Relaxed structures: TaW5

One point defect at a time was put into TaW5: W-on-Ta antisite; Ta-on-W antisite (site 1 of 3); W vacancy (site 3 of 3). The perfect cell has 36 atoms. Its lattice was held, and the atoms relaxed.

A neutral W-on-Ta antisite in TaW5 (C2/m), 36-atom cell, relaxed in r2SCAN:
{"group": "C2/m", "cell": {"a": 13.52, "b": 9.557, "c": 10.087, "beta": 116.57}, "sites": [["Ta", "2d", 0, 0.5, 0.5], ["Ta", "4g", 0, 0.3335, 0], ["Ta", "4h", 0, 0.1666, 0.5], ["W", "2a", 0, 0, 0], ["W", "4i", 0.0842, 0.5, 0.2521], ["W", "4i", 0.0842, 0, 0.7525], ["W", "4i", 0.1683, 0, 0.4994], ["W", "4i", 0.1686, 0.5, 0.9997], ["W", "4i", 0.2499, 0, 0.2499], ["W", "8j", 0.0835, 0.1656, 0.2505], ["W", "8j", 0.0844, 0.3331, 0.7528], ["W", "8j", 0.1672, 0.1657, 0.9999], ["W", "8j", 0.1686, 0.3333, 0.5001], ["W", "8j", 0.2499, 0.3331, 0.2496]]}

A neutral W-on-Ta antisite in TaW5 (C2/m), 36-atom cell, relaxed in PBEsol:
{"group": "C2/m", "cell": {"a": 13.454, "b": 9.509, "c": 10.035, "beta": 116.58}, "sites": [["Ta", "2d", 0, 0.5, 0.5], ["Ta", "4g", 0, "1/3", 0], ["Ta", "4h", 0, 0.1666, 0.5], ["W", "2a", 0, 0, 0], ["W", "4i", 0.0841, 0, 0.7521], ["W", "4i", 0.0841, 0.5, 0.2517], ["W", "4i", 0.1681, 0, 0.4994], ["W", "4i", 0.1684, 0.5, 0.9996], ["W", "4i", 0.2498, 0, 0.2499], ["W", "8j", 0.0835, 0.1657, 0.2503], ["W", "8j", 0.0843, 0.3331, 0.7524], ["W", "8j", 0.1671, 0.1658, 0.9997], ["W", "8j", 0.1684, 0.3333, 0.5], ["W", "8j", 0.2499, 0.3331, 0.2496]]}

A neutral Ta-on-W antisite (site 1 of 3) in TaW5 (C2/m), 36-atom cell, relaxed in r2SCAN:
{"group": "C2/m", "cell": {"a": 13.52, "b": 9.557, "c": 10.087, "beta": 116.57}, "sites": [["Ta", "2a", 0, 0, 0], ["Ta", "4i", 0.2498, 0, 0.2499], ["Ta", "8j", 0.2499, 0.1665, 0.7494], ["W", "2d", 0, 0.5, 0.5], ["W", "4g", 0, 0.3333, 0], ["W", "4h", 0, 0.1668, 0.5], ["W", "4i", 0.0816, 0.5, 0.2504], ["W", "4i", 0.0816, 0, 0.75], ["W", "4i", 0.1656, 0.5, 0.9979], ["W", "4i", 0.166, 0, 0.498], ["W", "8j", 0.0815, 0.3335, 0.7495], ["W", "8j", 0.0821, 0.1678, 0.2518], ["W", "8j", 0.1658, 0.3334, 0.4975], ["W", "8j", 0.1671, 0.1678, 0.9975]]}

A neutral Ta-on-W antisite (site 1 of 3) in TaW5 (C2/m), 36-atom cell, relaxed in PBEsol:
{"group": "C2/m", "cell": {"a": 13.454, "b": 9.509, "c": 10.035, "beta": 116.58}, "sites": [["Ta", "2a", 0, 0, 0], ["Ta", "4i", 0.25, 0, 0.25], ["Ta", "8j", 0.2499, 0.1665, 0.7495], ["W", "2d", 0, 0.5, 0.5], ["W", "4g", 0, 0.3334, 0], ["W", "4h", 0, 0.1668, 0.5], ["W", "4i", 0.0818, 0.5, 0.2504], ["W", "4i", 0.0818, 0, 0.75], ["W", "4i", 0.1657, 0.5, 0.9982], ["W", "4i", 0.166, 0, 0.4984], ["W", "8j", 0.0817, 0.3335, 0.7496], ["W", "8j", 0.0822, 0.1677, 0.2517], ["W", "8j", 0.1658, 0.3334, 0.4979], ["W", "8j", 0.1671, 0.1676, 0.9979]]}

A neutral W vacancy (site 3 of 3) in TaW5 (C2/m), 36-atom cell, relaxed in r2SCAN:
35
Lattice="-3.0222 4.7784 -6.0467 -3.0222 -4.7784 -6.0467 -10.0869 0 -0.0032" pbc="T T T"
Ta -16.121 0 -12.081
W -13.126 0 -11.048
W -10.054 0 -10.055
W -5.01 -1.577 -10.024
W -5.01 1.577 -10.024
W -12.122 -1.571 -9.06
W -7.024 0 -9.061
W -12.122 1.571 -9.06
W -9.078 -1.595 -8.084
W -9.078 1.595 -8.084
W -11.086 -3.178 -7.065
W -5.999 -1.57 -7.072
W -11.06 0 -7.081
W -5.999 1.57 -7.072
W -11.086 3.178 -7.065
Ta -3.052 -1.557 -6.106
Ta -3.052 1.557 -6.106
Ta -8.069 -3.183 -6.048
Ta -8.062 0 -6.049
Ta -8.069 3.183 -6.048
W -5.056 -3.177 -5.036
W -10.109 -1.602 -5.028
W -5.075 0 -5.019
W -10.109 1.602 -5.028
W -5.056 3.177 -5.036
W -7.05 -1.597 -4.003
W -2.015 0 -4.032
W -7.05 1.597 -4.003
W -4.02 -1.601 -3.027
W -9.079 0 -3.024
W -4.02 1.601 -3.027
W -1.024 -1.591 -2.046
W -6.066 0 -2.031
W -1.024 1.591 -2.046
W -3.006 0 -1.018

A neutral W vacancy (site 3 of 3) in TaW5 (C2/m), 36-atom cell, relaxed in PBEsol:
35
Lattice="-3.0071 4.7545 -6.0176 -3.0071 -4.7545 -6.0176 -10.0345 0 -0.0042" pbc="T T T"
Ta -16.039 0 -12.025
W -13.057 0 -10.999
W -15.02 -1.569 -9.984
W -10.005 0 -10.009
W -15.02 1.569 -9.984
W -12.059 -1.563 -9.017
W -6.989 0 -9.018
W -12.059 1.563 -9.017
W -9.031 -1.585 -8.043
W -9.031 1.585 -8.043
W -11.031 -3.162 -7.032
W -5.972 -1.562 -7.038
W -11.006 0 -7.045
W -5.972 1.562 -7.038
W -11.031 3.162 -7.032
Ta -3.035 -1.551 -6.073
Ta -3.035 1.551 -6.073
Ta -8.026 -3.167 -6.02
Ta -8.02 0 -6.02
Ta -8.026 3.167 -6.02
W -5.028 -3.161 -5.012
W -10.053 -1.593 -5.004
W -5.046 0 -4.996
W -10.053 1.593 -5.004
W -5.028 3.161 -5.012
W -7.015 -1.59 -3.985
W -2.005 0 -4.013
W -7.015 1.59 -3.985
W -4 -1.593 -3.013
W -9.033 0 -3.01
W -4 1.593 -3.013
W -1.019 -1.584 -2.034
W -6.034 0 -2.02
W -1.019 1.584 -2.034
W -2.992 0 -1.012
